Relaxed structures: Ta5NbN6

Hydrostatic pressure was applied to Ta5NbN6. The atoms and the lattice relaxed at each pressure.

Ta5NbN6 (Cm), relaxed in r2SCAN (VASP):
{"group": "Cm", "cell": {"a": 10.429, "b": 5.823, "c": 5.215, "beta": 120.0}, "sites": [["N", "4b", 0.0547, 0.2485, 0.6079], ["N", "4b", 0.2492, 0.2518, 0.3904], ["N", "4b", 0.4461, 0.2512, 0.0017], ["Nb", "2a", 0.4167, 0, 0.6669], ["Ta", "2a", 0.0826, 0.5, 0.3336], ["Ta", "2a", 0.0842, 0, 0.3333], ["Ta", "2a", 0.4165, 0.5, 0.6665], ["Ta", "4b", 0.25, 0.2505, 0.9999]]}

Ta5NbN6 (Cm), at 5 GPa, relaxed in r2SCAN (VASP):
{"group": "Cm", "cell": {"a": 10.373, "b": 5.797, "c": 5.187, "beta": 120.0}, "sites": [["N", "4b", 0.0543, 0.2486, 0.6072], ["N", "4b", 0.2492, 0.2517, 0.3912], ["N", "4b", 0.4464, 0.2511, 0.0016], ["Nb", "2a", 0.4167, 0, 0.6669], ["Ta", "2a", 0.0826, 0.5, 0.3336], ["Ta", "2a", 0.0842, 0, 0.3333], ["Ta", "2a", 0.4165, 0.5, 0.6665], ["Ta", "4b", 0.25, 0.2505, 0.9999]]}

Ta5NbN6 (Cm), at 5 GPa, relaxed in PBE (VASP):
{"group": "Cm", "cell": {"a": 10.409, "b": 5.814, "c": 5.205, "beta": 120.0}, "sites": [["N", "4b", 0.0541, 0.2488, 0.607], ["N", "4b", 0.2494, 0.2515, 0.3917], ["N", "4b", 0.4465, 0.2509, 0.0013], ["Nb", "2a", 0.4167, 0, 0.6669], ["Ta", "2a", 0.0826, 0.5, 0.3335], ["Ta", "2a", 0.0842, 0, 0.3334], ["Ta", "2a", 0.4165, 0.5, 0.6665], ["Ta", "4b", 0.25, 0.2504, 0.9999]]}

Ta5NbN6 (Cm), at 10 GPa, relaxed in r2SCAN (VASP):
{"group": "Cm", "cell": {"a": 10.322, "b": 5.773, "c": 5.161, "beta": 120.0}, "sites": [["N", "4b", 0.054, 0.2487, 0.6066], ["N", "4b", 0.2493, 0.2516, 0.3919], ["N", "4b", 0.4467, 0.251, 0.0015], ["Nb", "2a", 0.4167, 0, 0.6669], ["Ta", "2a", 0.0826, 0.5, 0.3335], ["Ta", "2a", 0.0842, 0, 0.3334], ["Ta", "2a", 0.4165, 0.5, 0.6665], ["Ta", "4b", 0.25, 0.2505, 0.9999]]}

Ta5NbN6 (Cm), at 10 GPa, relaxed in PBE (VASP):
{"group": "Cm", "cell": {"a": 10.354, "b": 5.789, "c": 5.178, "beta": 120.0}, "sites": [["N", "4b", 0.0537, 0.2489, 0.6063], ["N", "4b", 0.2494, 0.2514, 0.3924], ["N", "4b", 0.4469, 0.2508, 0.0012], ["Nb", "2a", 0.4167, 0, 0.6669], ["Ta", "2a", 0.0826, 0.5, 0.3335], ["Ta", "2a", 0.0842, 0, 0.3334], ["Ta", "2a", 0.4165, 0.5, 0.6665], ["Ta", "4b", 0.25, 0.2504, 0.9999]]}

Ta5NbN6 (Cm), at 20 GPa, relaxed in r2SCAN (VASP):
{"group": "Cm", "cell": {"a": 10.226, "b": 5.729, "c": 5.114, "beta": 120.0}, "sites": [["N", "4b", 0.0533, 0.2488, 0.6055], ["N", "4b", 0.2494, 0.2515, 0.3932], ["N", "4b", 0.4473, 0.2509, 0.0013], ["Nb", "2a", 0.4167, 0, 0.6668], ["Ta", "2a", 0.0826, 0.5, 0.3335], ["Ta", "2a", 0.0842, 0, 0.3334], ["Ta", "2a", 0.4165, 0.5, 0.6665], ["Ta", "4b", 0.25, 0.2504, 0.9999]]}

Ta5NbN6 (Cm), at 20 GPa, relaxed in PBE (VASP):
{"group": "Cm", "cell": {"a": 10.254, "b": 5.743, "c": 5.128, "beta": 120.0}, "sites": [["N", "4b", 0.053, 0.2491, 0.6052], ["N", "4b", 0.2495, 0.2512, 0.3937], ["N", "4b", 0.4474, 0.2506, 0.001], ["Nb", "2a", 0.4167, 0, 0.6668], ["Ta", "2a", 0.0827, 0.5, 0.3335], ["Ta", "2a", 0.0841, 0, 0.3334], ["Ta", "2a", 0.4165, 0.5, 0.6665], ["Ta", "4b", 0.25, 0.2504, 0.9999]]}
